Relaxed structures: YRh2B2C

The outermost plane of Rh on both faces of a (100) film of YRh2B2C was replaced by Cu, Pd or Ir. The film has 24 atoms in its cell. They relaxed, at the in-plane lattice that an earlier step gave it.

A (100) film of YRh2B2C, about 8 Å thick, relaxed in PBEsol:
24
Lattice="10.3038 0 0 0 3.7449 0 0 0 18.6174" pbc="T T F"
Rh 2.508 0 6.478
Rh 7.795 0 6.478
C 0 1.872 6.464
B 1.456 1.872 6.599
B 8.848 1.872 6.599
Y 5.152 1.872 6.903
Y 0 0 8.226
B 3.639 0 8.316
B 6.664 0 8.316
Rh 2.567 1.872 8.375
Rh 7.736 1.872 8.375
C 5.152 0 8.471
C 0 1.872 10.146
Rh 2.584 0 10.242
Rh 7.719 0 10.242
B 1.513 1.872 10.302
B 8.791 1.872 10.302
Y 5.152 1.872 10.392
Y 0 0 11.715
B 3.696 0 12.019
B 6.607 0 12.019
Rh 2.643 1.872 12.139
Rh 7.66 1.872 12.139
C 5.152 0 12.154

A (100) film of YRh2B2C, about 8 Å thick, with Cu for the outermost Rh, spin-polarized, relaxed in PBEsol:
24
Lattice="10.3038 0 0 0 3.7449 0 0 0 18.6898" pbc="T T F"
C 0 1.872 6.473
Cu 2.435 0 6.671
Cu 7.869 0 6.671
B 1.432 1.872 6.66
B 8.872 1.872 6.66
Y 5.152 1.872 7.031
Y 0 0 8.227
Rh 2.6 1.872 8.367
Rh 7.704 1.872 8.367
B 3.653 0 8.494
C 5.152 0 8.496
B 6.65 0 8.494
C 0 1.872 10.194
B 1.499 1.872 10.196
B 8.805 1.872 10.196
Rh 2.552 0 10.323
Rh 7.752 0 10.323
Y 5.152 1.872 10.463
Y 0 0 11.659
B 3.72 0 12.03
B 6.583 0 12.03
Cu 2.717 1.872 12.019
Cu 7.587 1.872 12.019
C 5.152 0 12.217

A (100) film of YRh2B2C, about 8 Å thick, with Pd for the outermost Rh, relaxed in PBEsol:
24
Lattice="10.3038 0 0 0 3.7449 0 0 0 18.6898" pbc="T T F"
Pd 2.534 0 6.471
Pd 7.769 0 6.471
C 0 1.872 6.5
B 1.444 1.872 6.637
B 8.86 1.872 6.637
Y 5.152 1.872 6.963
Y 0 0 8.249
B 3.642 0 8.436
B 6.662 0 8.436
Rh 2.586 1.872 8.383
Rh 7.718 1.872 8.383
C 5.152 0 8.487
C 0 1.872 10.203
Rh 2.566 0 10.306
Rh 7.738 0 10.306
B 1.51 1.872 10.254
B 8.794 1.872 10.254
Y 5.152 1.872 10.441
Y 0 0 11.727
B 3.708 0 12.052
B 6.595 0 12.052
C 5.152 0 12.19
Pd 2.618 1.872 12.219
Pd 7.686 1.872 12.219

A (100) film of YRh2B2C, about 8 Å thick, with Ir for the outermost Rh, relaxed in PBEsol:
24
Lattice="10.3038 0 0 0 3.7449 0 0 0 18.6898" pbc="T T F"
Ir 2.523 0 6.522
Ir 7.781 0 6.522
C 0 1.872 6.493
B 1.469 1.872 6.581
B 8.835 1.872 6.581
Y 5.152 1.872 6.9
Y 0 0 8.279
B 3.643 0 8.335
B 6.661 0 8.335
Rh 2.555 1.872 8.427
Rh 7.748 1.872 8.427
C 5.152 0 8.519
C 0 1.872 10.17
Rh 2.597 0 10.263
Rh 7.707 0 10.263
B 1.509 1.872 10.355
Y 5.152 1.872 10.411
B 8.795 1.872 10.355
Y 0 0 11.789
B 3.683 0 12.109
B 6.62 0 12.109
C 5.152 0 12.197
Ir 2.629 1.872 12.168
Ir 7.675 1.872 12.168
